Relaxed structures: Nb2CSSe

One point defect at a time was put into a sheet of Nb2CSSe: Nb vacancy (6-fold site); Se vacancy; S vacancy. The perfect cell has 35 atoms. Its lattice was held, and the atoms relaxed.

A sheet of Nb2CSSe, relaxed in r2SCAN:
35
Lattice="-8.2708 2.8651 0 1.6542 -8.5953 0 0 0 18.8466" pbc="T T F"
S -1.654 -6.685 6.538
S -6.617 -3.82 6.538
S -3.308 -3.82 6.538
S 0 -3.82 6.538
S -4.962 -0.955 6.538
S -1.654 -0.955 6.538
S -6.617 1.91 6.538
Nb -3.308 -5.73 8.145
Nb 0 -5.73 8.145
Nb -4.962 -2.865 8.145
Nb -1.654 -2.865 8.145
Nb -6.617 0 8.145
Nb -3.308 0 8.145
Nb 0 0 8.145
C 0 -7.64 9.342
C -4.962 -4.775 9.342
C -1.654 -4.775 9.342
C -6.617 -1.91 9.342
C -3.308 -1.91 9.342
C 0 -1.91 9.342
C -4.962 0.955 9.342
Nb -1.654 -6.685 10.492
Nb -6.617 -3.82 10.492
Nb -3.308 -3.82 10.492
Nb 0 -3.82 10.492
Nb -4.962 -0.955 10.492
Nb -1.654 -0.955 10.492
Nb -6.617 1.91 10.492
Se -3.308 -5.73 12.3
Se 0 -5.73 12.3
Se -4.962 -2.865 12.3
Se -1.654 -2.865 12.3
Se -6.617 0 12.3
Se -3.308 0 12.3
Se 0 0 12.3

A sheet of Nb2CSSe, relaxed in PBEsol:
35
Lattice="-8.1557 2.8252 0 1.6311 -8.4756 0 0 0 18.8466" pbc="T T F"
S -1.631 -6.592 6.528
S -6.525 -3.767 6.528
S -3.262 -3.767 6.528
S 0 -3.767 6.528
S -4.893 -0.942 6.528
S -1.631 -0.942 6.528
S -6.525 1.883 6.528
Nb -3.262 -5.65 8.149
Nb 0 -5.65 8.149
Nb -4.893 -2.825 8.149
Nb -1.631 -2.825 8.149
Nb -6.525 0 8.149
Nb -3.262 0 8.149
Nb 0 0 8.149
C 0 -7.534 9.34
C -4.893 -4.709 9.34
C -1.631 -4.709 9.34
C -6.525 -1.883 9.34
C -3.262 -1.883 9.34
C 0 -1.883 9.34
C -4.893 0.942 9.34
Nb -1.631 -6.592 10.489
Nb -6.525 -3.767 10.489
Nb -3.262 -3.767 10.489
Nb 0 -3.767 10.489
Nb -4.893 -0.942 10.489
Nb -1.631 -0.942 10.489
Nb -6.525 1.883 10.489
Se -3.262 -5.65 12.312
Se 0 -5.65 12.312
Se -4.893 -2.825 12.312
Se -1.631 -2.825 12.312
Se -6.525 0 12.312
Se -3.262 0 12.312
Se 0 0 12.312

A sheet of Nb2CSSe, relaxed in r2SCAN+rVV10+SOC:
35
Lattice="-8.2449 2.8561 0 1.649 -8.5683 0 0 0 18.8466" pbc="T T F"
S -1.649 -6.664 6.534
S -6.596 -3.808 6.534
S -3.298 -3.808 6.534
S 0 -3.808 6.534
S -4.947 -0.952 6.534
S -1.649 -0.952 6.534
S -6.596 1.904 6.534
Nb -3.298 -5.712 8.146
Nb 0 -5.712 8.146
Nb -4.947 -2.856 8.146
Nb -1.649 -2.856 8.146
Nb -6.596 0 8.146
Nb -3.298 0 8.146
Nb 0 0 8.146
C 0 -7.616 9.342
C -4.947 -4.76 9.342
C -1.649 -4.76 9.342
C -6.596 -1.904 9.342
C -3.298 -1.904 9.342
C 0 -1.904 9.342
C -4.947 0.952 9.342
Nb -1.649 -6.664 10.493
Nb -6.596 -3.808 10.493
Nb -3.298 -3.808 10.493
Nb 0 -3.808 10.493
Nb -4.947 -0.952 10.493
Nb -1.649 -0.952 10.493
Nb -6.596 1.904 10.493
Se -3.298 -5.712 12.303
Se 0 -5.712 12.303
Se -4.947 -2.856 12.303
Se -1.649 -2.856 12.303
Se -6.596 0 12.303
Se -3.298 0 12.303
Se 0 0 12.303

A neutral Nb vacancy (6-fold site) in a sheet of Nb2CSSe, 35-atom cell, relaxed in r2SCAN:
34
Lattice="-8.2708 2.8651 0 1.6542 -8.5953 0 0 0 18.8466" pbc="T T F"
S -1.664 -6.688 6.536
S -3.306 -3.811 6.536
S 0.007 -3.827 6.536
S -6.627 -3.876 6.608
S -4.962 -0.955 6.557
S -1.6 -0.936 6.608
S -6.66 1.947 6.608
Nb -3.328 -5.737 8.146
Nb 0.016 -5.744 8.146
Nb -5.049 -2.946 8.063
Nb -1.65 -2.845 8.146
Nb -3.195 -0.034 8.063
Nb -6.644 0.116 8.063
C -1.654 -4.775 9.343
C -6.619 -1.933 9.323
C -3.287 -1.901 9.323
C -4.981 0.969 9.323
C -0.077 -7.605 9.41
C -4.893 -4.726 9.41
C 0.008 -1.995 9.41
Nb -1.777 -6.643 10.533
Nb -6.605 -3.926 10.455
Nb 0.025 -3.948 10.533
Nb -3.21 -3.735 10.533
Nb -4.962 -0.955 10.46
Nb -1.568 -0.892 10.455
Nb -6.714 1.953 10.455
Se 0.015 -5.766 12.313
Se -3.347 -5.725 12.313
Se -4.979 -2.861 12.258
Se -1.63 -2.834 12.313
Se -6.605 0.012 12.258
Se -3.304 -0.016 12.258
Se 0 0 12.304

A neutral Nb vacancy (6-fold site) in a sheet of Nb2CSSe, 35-atom cell, relaxed in PBEsol:
34
Lattice="-8.1557 2.8252 0 1.6311 -8.4756 0 0 0 18.8466" pbc="T T F"
S -1.647 -6.599 6.524
S 0.014 -3.777 6.524
S -3.261 -3.75 6.524
S -4.893 -0.942 6.528
S -6.531 -3.869 6.632
S -1.539 -0.896 6.632
S -6.61 1.941 6.632
Nb -3.285 -5.657 8.136
Nb 0.017 -5.667 8.136
Nb -4.948 -2.871 8.095
Nb -1.625 -2.802 8.136
Nb -3.195 -0.024 8.095
Nb -6.537 0.071 8.095
C -1.631 -4.709 9.337
C -6.527 -1.9 9.317
C -3.247 -1.877 9.317
C -4.907 0.952 9.317
C -0.062 -7.504 9.397
C -4.837 -4.67 9.397
C 0.005 -1.952 9.397
Nb -1.734 -6.558 10.518
Nb 0.022 -3.873 10.518
Nb -6.52 -3.849 10.452
Nb -3.182 -3.695 10.518
Nb -4.893 -0.942 10.469
Nb -1.563 -0.897 10.452
Nb -6.598 1.92 10.452
Se 0.016 -5.684 12.311
Se -3.3 -5.647 12.311
Se -4.908 -2.827 12.272
Se -1.61 -2.794 12.311
Se -6.518 0.013 12.272
Se -3.254 -0.012 12.272
Se 0 0 12.299

A neutral Nb vacancy (6-fold site) in a sheet of Nb2CSSe, 35-atom cell, relaxed in r2SCAN+rVV10+SOC:
34
Lattice="-8.2449 2.8561 0 1.649 -8.5683 0 0 0 18.8466" pbc="T T F"
S -1.659 -6.667 6.531
S -3.295 -3.798 6.531
S 0.007 -3.816 6.531
S -6.607 -3.872 6.61
S -4.947 -0.952 6.551
S -1.588 -0.929 6.61
S -6.646 1.945 6.61
Nb -3.318 -5.719 8.144
Nb 0.016 -5.727 8.144
Nb -5.029 -2.933 8.067
Nb -1.644 -2.835 8.144
Nb -3.19 -0.033 8.067
Nb -6.621 0.11 8.067
C -1.649 -4.76 9.342
C -6.598 -1.925 9.322
C -3.279 -1.895 9.322
C -4.965 0.964 9.322
C -0.075 -7.582 9.408
C -4.879 -4.712 9.408
C 0.008 -1.987 9.408
Nb -1.769 -6.623 10.532
Nb -6.586 -3.911 10.456
Nb 0.024 -3.933 10.532
Nb -3.202 -3.725 10.532
Nb -4.947 -0.952 10.463
Nb -1.565 -0.892 10.456
Nb -6.69 1.946 10.456
Se -3.336 -5.707 12.314
Se 0.015 -5.748 12.314
Se -4.963 -2.853 12.261
Se -1.625 -2.825 12.314
Se -6.585 0.012 12.261
Se -3.293 -0.015 12.261
Se 0 0 12.306

A neutral Se vacancy in a sheet of Nb2CSSe, 35-atom cell, relaxed in r2SCAN:
34
Lattice="-8.2708 2.8651 0 1.6542 -8.5953 0 0 0 18.8466" pbc="T T F"
S -1.651 -6.682 6.527
S -3.307 -3.824 6.527
S -0.004 -3.819 6.527
S -4.962 -0.955 6.53
S -6.602 -3.821 6.56
S -1.661 -0.942 6.56
S -6.625 1.898 6.56
Nb -3.296 -5.724 8.123
Nb -0.012 -5.722 8.123
Nb -1.655 -2.879 8.123
Nb -4.913 -2.848 8.14
Nb -6.626 -0.052 8.14
Nb -3.348 0.034 8.14
Nb 0 0 8.18
C 0.012 -7.646 9.344
C -4.974 -4.782 9.344
C -1.654 -4.775 9.349
C -6.618 -1.948 9.348
C -3.275 -1.892 9.348
C 0 -1.897 9.344
C -4.995 0.975 9.348
Nb -1.639 -6.699 10.499
Nb -3.328 -3.827 10.499
Nb 0.004 -3.8 10.499
Nb -6.635 -3.718 10.458
Nb -4.962 -0.955 10.513
Nb -1.734 -1.022 10.458
Nb -6.519 1.875 10.458
Se 0.022 -5.772 12.3
Se -3.355 -5.728 12.3
Se -5.004 -2.912 12.303
Se -1.629 -2.825 12.3
Se -3.247 -0.013 12.303
Se -6.636 0.059 12.303

A neutral Se vacancy in a sheet of Nb2CSSe, 35-atom cell, relaxed in PBEsol:
34
Lattice="-8.1557 2.8252 0 1.6311 -8.4756 0 0 0 18.8466" pbc="T T F"
S -1.627 -6.59 6.518
S -6.511 -3.766 6.545
S -3.262 -3.771 6.518
S -0.004 -3.765 6.518
S -4.893 -0.942 6.515
S -1.639 -0.93 6.545
S -6.531 1.871 6.545
Nb -3.25 -5.644 8.13
Nb -0.012 -5.643 8.13
Nb -4.855 -2.809 8.139
Nb -1.632 -2.839 8.13
Nb -6.53 -0.042 8.139
Nb -3.296 0.025 8.139
Nb 0 0 8.173
C 0.01 -7.541 9.341
C -4.905 -4.714 9.341
C -6.526 -1.916 9.345
C -3.234 -1.868 9.345
C 0.001 -1.871 9.341
C -4.921 0.959 9.345
C -1.631 -4.709 9.355
Nb -1.613 -6.607 10.499
Nb -3.284 -3.775 10.499
Nb -6.536 -3.68 10.461
Nb 0.004 -3.744 10.499
Nb -1.701 -0.995 10.461
Nb -4.893 -0.942 10.508
Nb -6.443 1.85 10.461
Se -3.301 -5.652 12.313
Se 0.02 -5.683 12.313
Se -4.934 -2.864 12.318
Se -1.613 -2.791 12.313
Se -3.209 -0.016 12.318
Se -6.537 0.054 12.318

A neutral Se vacancy in a sheet of Nb2CSSe, 35-atom cell, relaxed in r2SCAN+rVV10+SOC:
34
Lattice="-8.2449 2.8561 0 1.649 -8.5683 0 0 0 18.8466" pbc="T T F"
S -1.646 -6.662 6.524
S -3.297 -3.812 6.524
S -0.004 -3.807 6.524
S -4.947 -0.952 6.526
S -6.582 -3.808 6.555
S -1.656 -0.94 6.555
S -6.603 1.892 6.555
Nb -3.285 -5.707 8.124
Nb -0.011 -5.704 8.124
Nb -1.651 -2.87 8.124
Nb -4.899 -2.839 8.14
Nb -6.605 -0.05 8.14
Nb -3.337 0.033 8.14
Nb 0 0 8.176
C 0.011 -7.623 9.343
C -4.958 -4.767 9.343
C -6.597 -1.942 9.348
C -3.264 -1.886 9.348
C 0 -1.891 9.343
C -4.979 0.972 9.348
C -1.649 -4.76 9.351
Nb -1.634 -6.678 10.5
Nb -3.317 -3.814 10.5
Nb 0.005 -3.788 10.5
Nb -6.614 -3.712 10.461
Nb -4.947 -0.952 10.513
Nb -1.723 -1.016 10.461
Nb -6.503 1.872 10.461
Se 0.022 -5.754 12.303
Se -3.345 -5.71 12.303
Se -4.988 -2.902 12.306
Se -1.623 -2.816 12.303
Se -3.237 -0.013 12.306
Se -6.615 0.059 12.306

A neutral S vacancy in a sheet of Nb2CSSe, 35-atom cell, relaxed in r2SCAN:
34
Lattice="-8.2708 2.8651 0 1.6542 -8.5953 0 0 0 18.8466" pbc="T T F"
S -1.618 -6.682 6.528
S 0.015 -3.863 6.53
S -3.353 -3.812 6.53
S -4.977 -0.988 6.528
S -1.625 -0.921 6.53
S -6.638 1.94 6.528
Nb -3.333 -5.726 8.142
Nb -1.654 -2.865 8.137
Nb -6.608 -0.024 8.142
Nb -3.292 0.02 8.142
Nb -0.122 -5.673 8.19
Nb -4.852 -2.788 8.19
Nb 0.012 -0.134 8.19
C 0.006 -7.635 9.332
C -4.97 -4.772 9.332
C -1.622 -4.798 9.336
C -6.615 -1.918 9.332
C -3.344 -1.926 9.336
C 0.004 -1.871 9.336
C -4.962 0.955 9.333
Nb -6.617 -3.82 10.441
Nb -1.674 -6.705 10.523
Nb -3.261 -3.862 10.51
Nb 0.013 -3.759 10.51
Nb -1.714 -0.975 10.51
Nb -4.97 -0.928 10.523
Nb -6.59 1.903 10.523
Se -3.305 -5.732 12.311
Se 0.013 -5.717 12.267
Se -4.958 -2.883 12.267
Se -1.654 -2.865 12.307
Se -6.616 0.004 12.311
Se -3.312 -0.002 12.311
Se -0.018 0.005 12.267

A neutral S vacancy in a sheet of Nb2CSSe, 35-atom cell, relaxed in PBEsol:
34
Lattice="-8.1557 2.8252 0 1.6311 -8.4756 0 0 0 18.8466" pbc="T T F"
S -1.598 -6.586 6.52
S -3.304 -3.758 6.519
S 0.013 -3.807 6.519
S -4.905 -0.973 6.52
S -1.603 -0.91 6.519
S -6.546 1.909 6.52
Nb -3.285 -5.645 8.141
Nb -1.631 -2.825 8.138
Nb -6.518 -0.022 8.141
Nb -3.246 0.017 8.141
Nb -0.101 -5.599 8.188
Nb -4.798 -2.764 8.188
Nb 0.006 -0.113 8.188
C 0.007 -7.529 9.334
C -4.901 -4.705 9.334
C -1.602 -4.728 9.336
C -6.524 -1.892 9.334
C -3.293 -1.899 9.336
C 0.002 -1.849 9.336
C -4.893 0.942 9.328
Nb -6.525 -3.767 10.448
Nb -1.651 -6.612 10.512
Nb -3.222 -3.8 10.506
Nb 0.008 -3.715 10.506
Nb -1.68 -0.96 10.506
Nb -4.9 -0.915 10.512
Nb -6.498 1.876 10.512
Se -3.259 -5.653 12.323
Se 0.011 -5.636 12.285
Se -4.887 -2.841 12.285
Se -1.631 -2.825 12.321
Se -6.524 0.004 12.323
Se -3.266 -0.002 12.323
Se -0.017 0.002 12.285

A neutral S vacancy in a sheet of Nb2CSSe, 35-atom cell, relaxed in r2SCAN+rVV10+SOC:
34
Lattice="-8.2449 2.8561 0 1.649 -8.5683 0 0 0 18.8466" pbc="T T F"
S -1.612 -6.661 6.525
S 0.016 -3.851 6.527
S -3.343 -3.8 6.527
S -4.963 -0.986 6.525
S -1.62 -0.917 6.527
S -6.617 1.935 6.525
Nb -3.322 -5.707 8.142
Nb -1.649 -2.856 8.137
Nb -6.588 -0.023 8.142
Nb -3.282 0.018 8.142
Nb -0.115 -5.659 8.188
Nb -4.844 -2.783 8.188
Nb 0.011 -0.126 8.188
C 0.007 -7.611 9.334
C -4.955 -4.757 9.334
C -1.616 -4.783 9.336
C -6.595 -1.912 9.334
C -3.334 -1.921 9.336
C 0.003 -1.864 9.336
C -4.947 0.952 9.331
Nb -6.596 -3.808 10.447
Nb -1.669 -6.684 10.522
Nb -3.252 -3.848 10.51
Nb 0.012 -3.748 10.51
Nb -1.707 -0.972 10.51
Nb -4.954 -0.925 10.522
Nb -6.569 1.897 10.522
Se -3.294 -5.715 12.314
Se 0.012 -5.698 12.271
Se -4.941 -2.874 12.271
Se -1.649 -2.856 12.31
Se -6.596 0.004 12.314
Se -3.302 -0.002 12.314
Se -0.018 0.003 12.271
